Relaxed structures: HfWTi2Si4

Biaxial strain was applied to HfWTi2Si4 in the (010) plane. Positive strain is tensile. Indices refer to the conventional cell of the ordered crystal (Pm). The atoms and the rest of the lattice relaxed, so that the only stress is the imposed one.

HfWTi2Si4 (Pm), relaxed in r2SCAN (VASP):
{"group": "Pm", "cell": {"a": 5.007, "b": 3.694, "c": 6.505, "beta": 90.13}, "sites": [["Hf", "1a", 0.8703, 0, 0.1761], ["Si", "1a", 0.1479, 0, 0.5487], ["Si", "1a", 0.3612, 0, 0.0377], ["Si", "1b", 0.635, 0.5, 0.9441], ["Si", "1b", 0.8586, 0.5, 0.4688], ["Ti", "1a", 0.6311, 0, 0.6756], ["Ti", "1b", 0.3745, 0.5, 0.3235], ["W", "1b", 0.1213, 0.5, 0.8255]]}

HfWTi2Si4 (Pm), +1% biaxial strain in the (010) plane, relaxed in r2SCAN (VASP):
{"group": "Pm", "cell": {"a": 5.057, "b": 3.658, "c": 6.569, "beta": 90.13}, "sites": [["Hf", "1a", 0.8712, 0, 0.1757], ["Si", "1a", 0.1484, 0, 0.549], ["Si", "1a", 0.3608, 0, 0.0382], ["Si", "1b", 0.6355, 0.5, 0.9433], ["Si", "1b", 0.8582, 0.5, 0.4687], ["Ti", "1a", 0.6299, 0, 0.6755], ["Ti", "1b", 0.3764, 0.5, 0.3233], ["W", "1b", 0.1197, 0.5, 0.8262]]}

HfWTi2Si4 (Pm), +1% biaxial strain in the (010) plane, relaxed in PBE (VASP):
{"group": "Pm", "cell": {"a": 5.082, "b": 3.674, "c": 6.6, "beta": 90.1}, "sites": [["Hf", "1a", 0.8711, 0, 0.1758], ["Si", "1a", 0.1498, 0, 0.5488], ["Si", "1a", 0.3601, 0, 0.0388], ["Si", "1b", 0.6365, 0.5, 0.943], ["Si", "1b", 0.8565, 0.5, 0.4687], ["Ti", "1a", 0.6296, 0, 0.6757], ["Ti", "1b", 0.3764, 0.5, 0.3232], ["W", "1b", 0.12, 0.5, 0.8261]]}

HfWTi2Si4 (Pm), +2% biaxial strain in the (010) plane, relaxed in r2SCAN (VASP):
{"group": "Pm", "cell": {"a": 5.107, "b": 3.623, "c": 6.634, "beta": 90.13}, "sites": [["Hf", "1a", 0.8721, 0, 0.1754], ["Si", "1a", 0.149, 0, 0.5495], ["Si", "1a", 0.3602, 0, 0.0384], ["Si", "1b", 0.6361, 0.5, 0.9427], ["Si", "1b", 0.8576, 0.5, 0.4686], ["Ti", "1a", 0.6286, 0, 0.6754], ["Ti", "1b", 0.3785, 0.5, 0.3231], ["W", "1b", 0.1179, 0.5, 0.8269]]}

HfWTi2Si4 (Pm), +2% biaxial strain in the (010) plane, relaxed in PBE (VASP):
{"group": "Pm", "cell": {"a": 5.132, "b": 3.637, "c": 6.665, "beta": 90.1}, "sites": [["Hf", "1a", 0.8721, 0, 0.1755], ["Si", "1a", 0.1504, 0, 0.5491], ["Si", "1a", 0.3596, 0, 0.0391], ["Si", "1b", 0.6372, 0.5, 0.9423], ["Si", "1b", 0.8559, 0.5, 0.4686], ["Ti", "1a", 0.628, 0, 0.6755], ["Ti", "1b", 0.3786, 0.5, 0.323], ["W", "1b", 0.1183, 0.5, 0.8267]]}

HfWTi2Si4 (Pm), +3% biaxial strain in the (010) plane, relaxed in r2SCAN (VASP):
{"group": "Pm", "cell": {"a": 5.157, "b": 3.59, "c": 6.699, "beta": 90.13}, "sites": [["Hf", "1a", 0.8731, 0, 0.1752], ["Si", "1a", 0.1496, 0, 0.5501], ["Si", "1a", 0.3596, 0, 0.0385], ["Si", "1b", 0.6368, 0.5, 0.9421], ["Si", "1b", 0.8569, 0.5, 0.4685], ["Ti", "1a", 0.6273, 0, 0.6754], ["Ti", "1b", 0.3805, 0.5, 0.3227], ["W", "1b", 0.1162, 0.5, 0.8275]]}

HfWTi2Si4 (Pm), +3% biaxial strain in the (010) plane, relaxed in PBE (VASP):
{"group": "Pm", "cell": {"a": 5.182, "b": 3.602, "c": 6.73, "beta": 90.1}, "sites": [["Hf", "1a", 0.8731, 0, 0.1754], ["Si", "1a", 0.1509, 0, 0.5496], ["Si", "1a", 0.359, 0, 0.0393], ["Si", "1b", 0.638, 0.5, 0.9417], ["Si", "1b", 0.8553, 0.5, 0.4686], ["Ti", "1a", 0.6264, 0, 0.6754], ["Ti", "1b", 0.3807, 0.5, 0.3227], ["W", "1b", 0.1166, 0.5, 0.8273]]}

HfWTi2Si4 (Pm), +3% biaxial strain in the (010) plane, other dimensions held, relaxed in r2SCAN (VASP):
{"group": "Pm", "cell": {"a": 5.157, "b": 3.694, "c": 6.699, "beta": 90.13}, "sites": [["Hf", "1a", 0.8714, 0, 0.1753], ["Si", "1a", 0.1484, 0, 0.5508], ["Si", "1a", 0.3599, 0, 0.0371], ["Si", "1b", 0.6359, 0.5, 0.9429], ["Si", "1b", 0.8589, 0.5, 0.4686], ["Ti", "1a", 0.6302, 0, 0.6759], ["Ti", "1b", 0.3777, 0.5, 0.3224], ["W", "1b", 0.1177, 0.5, 0.8269]]}

HfWTi2Si4 (Pm), +3% biaxial strain in the (010) plane, other dimensions held, relaxed in PBE (VASP):
{"group": "Pm", "cell": {"a": 5.182, "b": 3.712, "c": 6.73, "beta": 90.1}, "sites": [["Hf", "1a", 0.8712, 0, 0.1755], ["Si", "1a", 0.1497, 0, 0.5506], ["Si", "1a", 0.3591, 0, 0.0377], ["Si", "1b", 0.6372, 0.5, 0.9426], ["Si", "1b", 0.8571, 0.5, 0.4686], ["Ti", "1a", 0.6297, 0, 0.6761], ["Ti", "1b", 0.3776, 0.5, 0.3224], ["W", "1b", 0.1183, 0.5, 0.8266]]}
